Relaxed structures: ScZr2N3

Films of ScZr2N3 with (10-10) faces were cut to different thicknesses. Each has the bulk's composition, and bare surfaces. Indices refer to the conventional cell of the ordered crystal (P-3m1). On the cubic axes of the simpler crystal in which Sc and Zr aren't told apart, (10-10) is of the type {211}. The in-plane lattice was held at the bulk's, and all atoms relaxed.

The (10-10) surface of ScZr2N3 (P-3m1), 5.5 Å film, relaxed in r2SCAN:
12
Lattice="3.2233 0 0 0 7.887 0 0 0 17.6188" pbc="T T F"
Zr 0 2.584 6.66
N 0 6.71 6.788
Sc 1.612 7.789 7.334
N 1.612 3.857 7.43
Zr 0 5.279 8.128
N 0 1.407 8.291
N 1.612 6.48 9.328
Zr 1.612 2.608 9.491
N 0 4.03 10.188
Sc 0 0.098 10.285
N 1.612 1.177 10.831
Zr 1.612 5.303 10.959

The (10-10) surface of ScZr2N3 (P-3m1), 5.5 Å film, relaxed in PBEsol:
12
Lattice="3.2 0 0 0 7.8292 0 0 0 17.6188" pbc="T T F"
Zr 0 2.56 6.676
N 0 6.652 6.786
N 1.6 3.81 7.433
Sc 1.6 7.717 7.374
Zr 0 5.225 8.139
N 0 1.384 8.307
N 1.6 6.445 9.312
Zr 1.6 2.604 9.48
Sc 0 0.113 10.245
N 0 4.019 10.186
N 1.6 1.177 10.833
Zr 1.6 5.269 10.942

The (10-10) surface of ScZr2N3 (P-3m1), 8.3 Å film, relaxed in r2SCAN:
18
Lattice="3.2233 0 0 0 7.887 0 0 0 20.39" pbc="T T F"
Zr 0 2.64 6.628
N 0 6.686 6.743
Sc 1.612 7.783 7.29
N 1.612 3.852 7.447
Zr 0 5.326 8.155
N 0 1.416 8.313
N 1.612 6.601 9.265
Zr 1.612 2.605 9.35
Sc 0 0 10.195
N 0 3.943 10.195
Zr 1.612 5.282 11.04
N 1.612 1.286 11.125
N 0 6.471 12.077
Zr 0 2.561 12.235
N 1.612 4.035 12.943
Sc 1.612 0.104 13.1
N 0 1.201 13.647
Zr 0 5.247 13.762

The (10-10) surface of ScZr2N3 (P-3m1), 8.3 Å film, relaxed in PBEsol:
18
Lattice="3.2 0 0 0 7.8292 0 0 0 20.39" pbc="T T F"
Zr 0 2.621 6.664
N 0 6.63 6.759
Sc 1.6 7.713 7.342
N 1.6 3.819 7.443
Zr 0 5.276 8.191
N 0 1.388 8.324
N 1.6 6.556 9.26
Zr 1.6 2.584 9.359
Sc 0 0 10.195
N 0 3.915 10.195
Zr 1.6 5.245 11.031
N 1.6 1.273 11.13
N 0 6.441 12.066
Zr 0 2.554 12.199
N 1.6 4.01 12.947
Sc 1.6 0.116 13.048
N 0 1.199 13.631
Zr 0 5.208 13.726

The (10-10) surface of ScZr2N3 (P-3m1), 11.1 Å film, relaxed in r2SCAN:
24
Lattice="3.2233 0 0 0 7.887 0 0 0 23.1613" pbc="T T F"
Zr 0 2.664 6.614
N 0 6.695 6.739
Sc 1.612 7.794 7.259
N 1.612 3.875 7.438
Zr 0 5.342 8.162
N 0 1.428 8.275
Zr 1.612 2.631 9.332
N 1.612 6.604 9.261
N 0 3.959 10.179
Sc 0 7.877 10.17
N 1.612 1.29 11.143
Zr 1.612 5.27 11.087
N 0 6.597 12.018
Zr 0 2.617 12.075
Sc 1.612 0.01 12.991
N 1.612 3.928 12.983
Zr 0 5.256 13.829
N 0 1.283 13.901
N 1.612 6.459 14.886
Zr 1.612 2.545 14.999
N 0 4.012 15.723
Sc 0 0.093 15.902
N 1.612 1.192 16.422
Zr 1.612 5.223 16.547

The (10-10) surface of ScZr2N3 (P-3m1), 11.1 Å film, relaxed in PBEsol:
24
Lattice="3.2 0 0 0 7.8292 0 0 0 23.1613" pbc="T T F"
Zr 0 2.646 6.653
N 0 6.636 6.772
Sc 1.6 7.725 7.324
N 1.6 3.838 7.447
Zr 0 5.286 8.208
N 0 1.399 8.298
Zr 1.6 2.604 9.345
N 1.6 6.553 9.273
N 0 3.928 10.193
Sc 0 7.824 10.181
N 1.6 1.28 11.149
Zr 1.6 5.236 11.091
N 0 6.549 12.012
Zr 0 2.593 12.07
Sc 1.6 0.005 12.98
N 1.6 3.901 12.968
Zr 0 5.225 13.816
N 0 1.276 13.888
N 1.6 6.43 14.863
Zr 1.6 2.544 14.953
N 0 3.991 15.715
Sc 0 0.104 15.837
N 1.6 1.193 16.389
Zr 1.6 5.183 16.508
